Relaxed structures: PdIn

In PdIn, every Pd atom was replaced by Ge or Rh. Each began in the structure of PdIn, and the atoms and the lattice relaxed within its symmetry.

GeIn (Pm-3m), unstable to distortion according to a learned potential, relaxed in PBEsol (VASP):
{"group": "Pm-3m", "cell": {"a": 3.521}, "sites": [["Ge", "1b", 0.5, 0.5, 0.5], ["In", "1a", 0, 0, 0]]}

GeIn (Pm-3m), unstable to distortion according to a learned potential, relaxed in PBE (Quantum ESPRESSO):
{"group": "Pm-3m", "cell": {"a": 3.594}, "sites": [["Ge", "1b", 0.5, 0.5, 0.5], ["In", "1a", 0, 0, 0]]}

GeIn (Pm-3m), unstable to distortion according to a learned potential, relaxed in r2SCAN (VASP):
{"group": "Pm-3m", "cell": {"a": 3.548}, "sites": [["Ge", "1b", 0.5, 0.5, 0.5], ["In", "1a", 0, 0, 0]]}

GeIn (Pm-3m), held on the lattice of PdIn, relaxed in PBEsol (VASP):
{"group": "Pm-3m", "cell": {"a": 3.248}, "sites": [["Ge", "1b", 0.5, 0.5, 0.5], ["In", "1a", 0, 0, 0]]}

GeIn (Pm-3m), held on the lattice of PdIn, relaxed in PBE (Quantum ESPRESSO):
{"group": "Pm-3m", "cell": {"a": 3.3}, "sites": [["Ge", "1b", 0.5, 0.5, 0.5], ["In", "1a", 0, 0, 0]]}

GeIn (Pm-3m), held on the lattice of PdIn, relaxed in r2SCAN (VASP):
{"group": "Pm-3m", "cell": {"a": 3.271}, "sites": [["Ge", "1b", 0.5, 0.5, 0.5], ["In", "1a", 0, 0, 0]]}
